Crystal record: SrPt2BiP (I4mm)

This crystal was modelled from SrPd2AsSb (I4mm; itself made from SrPd2As2 by substitution) by replacing Sb by P, then replacing As by Bi, then replacing Pd by Pt.

r2SCAN: meta-GGA DFT (VASP), gave the structure
PBEsol: plane-wave DFT (VASP), relaxed for itself
PET-OMat-S: machine-learned potential, relaxed for itself

Computing times, on virtual CPUs of a shared Intel Xeon server
Method | k-points | One run
r2SCAN (VASP) | 9×9×9 | not given
r2SCAN (GPAW) | 9×9×9 | 3.1 min on 8 CPUs
PBEsol (VASP) | 9×9×9 | not given
MS2 (GPAW) | 9×9×9 | 2.9 min on 8 CPUs
PET-OMat-S | n/a | under 1 s on 1 CPU
One run is the wall time to compute the 5-atom cell from scratch, at fixed geometry with those k-points, plus any analysis of its bands, orbitals and charges, which differs between methods.

A machine-learned potential finds that this structure, once disturbed, distorts and gains at least 89 meV per atom. The formation energy's elemental references include orthorhombic P. The density of states is a broadened average over interpolated bands, and can be 20% or more from the value at the Fermi level itself.

Formation energy (eV/atom): r2SCAN gives −0.656, PBEsol gives −0.606, PET-OMat-S gives −0.591
Volume per atom (Å³): r2SCAN gives 22.25, PBEsol gives 21.64, PET-OMat-S gives 22.71
Density of states at E_F (states/eV per atom): r2SCAN gives 0.48, PBEsol gives 0.50

It has no band gap in r2SCAN.

At 0 K, PET-OMat-S finds it unstable, with imaginary vibration at the zone centre (down to 83i cm⁻¹).

The crystal is tetragonal (I4mm). Its primitive cell in POSCAR format:
SrPt2BiP
1.0
-2.266 2.266 -5.4158
-2.266 -2.266 -5.4158
-4.5321 0 0
Bi Sr Pt P
1 1 2 1
Direct
0.6181 0.6181 0.3819
0.9929 0.9929 0.0071
0.2714 0.2714 0.2286
0.7714 0.7714 0.7286
0.3462 0.3462 0.6538